Relaxed structures: Cs2SrMnBr6

Films of Cs2SrMnBr6 with (10-10) faces were cut to different thicknesses. Each has the bulk's composition, and bare surfaces. Indices refer to the conventional cell of the ordered crystal (P-3m1). The in-plane lattice was held at the bulk's, and all atoms relaxed.

Cs2SrMnBr6 (P-3m1), spin-polarized, relaxed in PBEsol:
{"group": "P-3m1", "cell": {"a": 7.685, "c": 7.179}, "sites": [["Br", "6i", 0.1638, 0.3275, 0.7167], ["Cs", "2d", "1/3", "2/3", 0.3159], ["Mn", "1b", 0, 0, 0.5], ["Sr", "1a", 0, 0, 0]]}

Cs2SrMnBr6 (P-3m1), spin-polarized, relaxed in r2SCAN+rVV10:
{"group": "P-3m1", "cell": {"a": 7.687, "c": 7.102}, "sites": [["Br", "6i", 0.1665, 0.3331, 0.7191], ["Cs", "2d", "1/3", "2/3", 0.2933], ["Mn", "1b", 0, 0, 0.5], ["Sr", "1a", 0, 0, 0]]}

The (10-10) surface of Cs2SrMnBr6 (P-3m1), 6.7 Å film, spin-polarized, relaxed in HSE06:
10
Lattice="7.9386 0 0 0 7.3471 0 0 0 17.4368" pbc="T T F"
Br 3.969 2.094 6.526
Cs 0 2.343 6.763
Br 2.026 5.296 7.635
Br 5.913 5.296 7.635
Sr 3.969 0 8.718
Mn 3.969 3.674 8.718
Br 2.026 2.051 9.802
Br 5.913 2.051 9.802
Cs 0 5.004 10.674
Br 3.969 5.253 10.911

The (10-10) surface of Cs2SrMnBr6 (P-3m1), 6.7 Å film, spin-polarized, relaxed in PBEsol:
10
Lattice="7.6847 0 0 0 7.1788 0 0 0 17.4368" pbc="T T F"
Br 3.842 2.065 6.548
Cs 0 2.239 6.804
Br 1.928 5.16 7.633
Br 5.756 5.16 7.633
Sr 3.842 0 8.718
Mn 3.842 3.589 8.718
Br 1.928 2.018 9.804
Br 5.756 2.018 9.804
Cs 0 4.939 10.633
Br 3.842 5.113 10.889

The (10-10) surface of Cs2SrMnBr6 (P-3m1), 6.7 Å film, spin-polarized, relaxed in r2SCAN:
10
Lattice="7.831 0 0 0 7.2504 0 0 0 17.4368" pbc="T T F"
Br 3.916 2.072 6.519
Cs 0 2.225 6.757
Br 1.973 5.225 7.619
Br 5.858 5.225 7.619
Sr 3.916 0 8.718
Mn 3.916 3.625 8.718
Br 1.973 2.025 9.818
Br 5.858 2.025 9.818
Cs 0 5.025 10.68
Br 3.916 5.178 10.918

The (10-10) surface of Cs2SrMnBr6 (P-3m1), 6.7 Å film, spin-polarized, relaxed in r2SCAN+rVV10:
10
Lattice="7.6872 0 0 0 7.1029 0 0 0 17.4368" pbc="T T F"
Br 3.844 2.026 6.51
Cs 0 2.07 6.767
Br 1.904 5.122 7.601
Br 5.783 5.122 7.601
Sr 3.844 0 8.718
Mn 3.844 3.551 8.718
Br 1.904 1.981 9.836
Br 5.783 1.981 9.836
Cs 0 5.033 10.67
Br 3.844 5.077 10.927

The (10-10) surface of Cs2SrMnBr6 (P-3m1), 13.3 Å film, spin-polarized, relaxed in HSE06:
20
Lattice="7.9386 0 0 0 7.3471 0 0 0 24.0919" pbc="T T F"
Br 3.969 2.069 6.384
Cs 0 2.329 6.719
Br 2.007 5.246 7.547
Br 5.931 5.246 7.547
Sr 3.969 7.302 8.537
Mn 3.969 3.654 8.568
Br 2.079 2.013 9.723
Br 5.86 2.013 9.723
Br 3.969 5.25 10.779
Cs 0 4.982 10.934
Cs 3.969 2.365 13.158
Br 0 2.097 13.313
Br 1.891 5.334 14.369
Br 6.048 5.334 14.369
Mn 0 3.693 15.524
Sr 0 0.045 15.555
Br 1.962 2.101 16.545
Br 5.977 2.101 16.545
Cs 3.969 5.018 17.373
Br 0 5.278 17.708

The (10-10) surface of Cs2SrMnBr6 (P-3m1), 13.3 Å film, spin-polarized, relaxed in PBEsol:
20
Lattice="7.6847 0 0 0 7.1788 0 0 0 24.0919" pbc="T T F"
Br 3.842 2.051 6.512
Cs 0 2.218 6.858
Br 1.903 5.114 7.662
Br 5.782 5.114 7.662
Sr 3.842 7.14 8.641
Mn 3.842 3.576 8.682
Br 1.976 1.983 9.828
Br 5.708 1.983 9.828
Br 3.842 5.125 10.863
Cs 0 4.917 10.958
Cs 3.842 2.262 13.134
Br 0 2.054 13.229
Br 1.866 5.196 14.264
Br 5.819 5.196 14.264
Mn 0 3.603 15.41
Sr 0 0.039 15.451
Br 1.939 2.065 16.43
Br 5.745 2.065 16.43
Cs 3.842 4.961 17.234
Br 0 5.127 17.58

The (10-10) surface of Cs2SrMnBr6 (P-3m1), 13.3 Å film, spin-polarized, relaxed in r2SCAN:
20
Lattice="7.831 0 0 0 7.2504 0 0 0 24.0919" pbc="T T F"
Br 3.916 2.064 6.42
Cs 0 2.213 6.747
Br 1.95 5.186 7.581
Br 5.881 5.186 7.581
Mn 3.916 3.619 8.618
Sr 3.916 7.218 8.581
Br 2.021 1.999 9.778
Br 5.81 1.999 9.778
Br 3.916 5.195 10.832
Cs 0 5.006 10.941
Cs 3.916 2.244 13.151
Br 0 2.056 13.26
Br 1.895 5.251 14.314
Br 5.936 5.251 14.314
Sr 0 0.032 15.511
Mn 0 3.631 15.474
Br 1.966 2.064 16.511
Br 5.865 2.064 16.511
Cs 3.916 5.037 17.345
Br 0 5.187 17.671

The (10-10) surface of Cs2SrMnBr6 (P-3m1), 13.3 Å film, spin-polarized, relaxed in r2SCAN+rVV10:
20
Lattice="7.6872 0 0 0 7.1029 0 0 0 24.0919" pbc="T T F"
Br 3.844 2.034 6.465
Cs 0 2.061 6.806
Br 1.876 5.092 7.626
Br 5.811 5.092 7.626
Sr 3.844 7.082 8.631
Mn 3.844 3.556 8.68
Br 1.948 1.962 9.844
Br 5.739 1.962 9.844
Br 3.844 5.11 10.894
Cs 0 5.022 10.957
Cs 3.844 2.081 13.135
Br 0 1.993 13.198
Br 1.895 5.14 14.248
Br 5.792 5.14 14.248
Mn 0 3.547 15.412
Sr 0 0.021 15.461
Br 1.968 2.011 16.466
Br 5.72 2.011 16.466
Cs 3.844 5.042 17.286
Br 0 5.069 17.627

The (10-10) surface of Cs2SrMnBr6 (P-3m1), 20.0 Å film, spin-polarized, relaxed in HSE06:
30
Lattice="7.9386 0 0 0 7.3471 0 0 0 30.7471" pbc="T T F"
Br 3.969 2.068 6.297
Cs 0 2.329 6.633
Br 2.008 5.245 7.459
Br 5.931 5.245 7.459
Mn 3.969 3.652 8.48
Sr 3.969 7.3 8.45
Br 2.08 2.012 9.634
Br 5.859 2.012 9.634
Br 3.969 5.249 10.69
Cs 0 4.977 10.833
Cs 3.969 2.38 13.08
Br 0 2.066 13.173
Br 1.906 5.28 14.273
Br 6.032 5.28 14.273
Sr 0 0 15.374
Mn 0 3.674 15.374
Br 1.906 2.067 16.474
Br 6.032 2.067 16.474
Br 0 5.281 17.575
Cs 3.969 4.967 17.667
Cs 0 2.37 19.914
Br 3.969 2.098 20.057
Br 2.08 5.335 21.113
Br 5.859 5.335 21.113
Sr 3.969 0.047 22.297
Mn 3.969 3.695 22.267
Br 2.008 2.102 23.288
Br 5.931 2.102 23.288
Cs 0 5.018 24.114
Br 3.969 5.279 24.45

The (10-10) surface of Cs2SrMnBr6 (P-3m1), 20.0 Å film, spin-polarized, relaxed in PBEsol:
30
Lattice="7.6847 0 0 0 7.1788 0 0 0 30.7471" pbc="T T F"
Br 3.842 2.047 6.512
Cs 0 2.213 6.858
Br 1.903 5.11 7.662
Br 5.782 5.11 7.662
Sr 3.842 7.135 8.641
Mn 3.842 3.572 8.682
Br 1.977 1.979 9.828
Br 5.707 1.979 9.828
Br 3.842 5.12 10.863
Cs 0 4.911 10.955
Br 0 2.033 13.194
Cs 3.842 2.264 13.152
Br 1.888 5.145 14.283
Br 5.796 5.145 14.283
Sr 0 0 15.374
Mn 0 3.589 15.374
Br 1.888 2.034 16.464
Br 5.796 2.034 16.464
Cs 3.842 4.915 17.596
Br 0 5.146 17.553
Cs 0 2.268 19.792
Br 3.842 2.059 19.884
Br 1.977 5.2 20.919
Br 5.707 5.2 20.919
Sr 3.842 0.044 22.106
Mn 3.842 3.607 22.065
Br 1.903 2.069 23.085
Br 5.782 2.069 23.085
Cs 0 4.966 23.889
Br 3.842 5.132 24.235

The (10-10) surface of Cs2SrMnBr6 (P-3m1), 20.0 Å film, spin-polarized, relaxed in r2SCAN:
30
Lattice="7.831 0 0 0 7.2504 0 0 0 30.7471" pbc="T T F"
Br 3.916 2.061 6.368
Cs 0 2.208 6.696
Br 1.949 5.185 7.529
Br 5.882 5.185 7.529
Sr 3.916 7.215 8.529
Mn 3.916 3.617 8.567
Br 2.022 1.996 9.726
Br 5.809 1.996 9.726
Br 3.916 5.192 10.78
Cs 0 5.008 10.88
Cs 3.916 2.246 13.114
Br 0 2.042 13.164
Br 1.915 5.21 14.268
Br 5.916 5.21 14.268
Sr 0 0 15.374
Mn 0 3.625 15.374
Br 1.915 2.04 16.479
Br 5.916 2.04 16.479
Cs 3.916 5.004 17.633
Br 0 5.209 17.583
Cs 0 2.243 19.868
Br 3.916 2.059 19.967
Br 2.022 5.255 21.021
Br 5.809 5.255 21.021
Sr 3.916 0.035 22.218
Mn 3.916 3.634 22.18
Br 1.949 2.066 23.219
Br 5.882 2.066 23.219
Cs 0 5.042 24.051
Br 3.916 5.189 24.379

The (10-10) surface of Cs2SrMnBr6 (P-3m1), 20.0 Å film, spin-polarized, relaxed in r2SCAN+rVV10:
30
Lattice="7.6872 0 0 0 7.1029 0 0 0 30.7471" pbc="T T F"
Br 3.844 2.03 6.463
Cs 0 2.052 6.805
Br 1.875 5.089 7.624
Br 5.812 5.089 7.624
Sr 3.844 7.077 8.63
Mn 3.844 3.552 8.677
Br 1.95 1.959 9.842
Br 5.738 1.959 9.842
Br 3.844 5.106 10.892
Cs 0 5.023 10.951
Br 0 1.995 13.157
Cs 3.844 2.082 13.151
Br 1.921 5.108 14.264
Br 5.766 5.108 14.264
Sr 0 0 15.374
Mn 0 3.551 15.374
Br 1.921 1.995 16.483
Br 5.766 1.995 16.483
Cs 3.844 5.021 17.596
Br 0 5.108 17.59
Cs 0 2.08 19.796
Br 3.844 1.996 19.855
Br 1.95 5.144 20.905
Br 5.738 5.144 20.905
Sr 3.844 0.026 22.118
Mn 3.844 3.551 22.07
Br 1.875 2.014 23.123
Br 5.812 2.014 23.123
Cs 0 5.05 23.942
Br 3.844 5.073 24.284
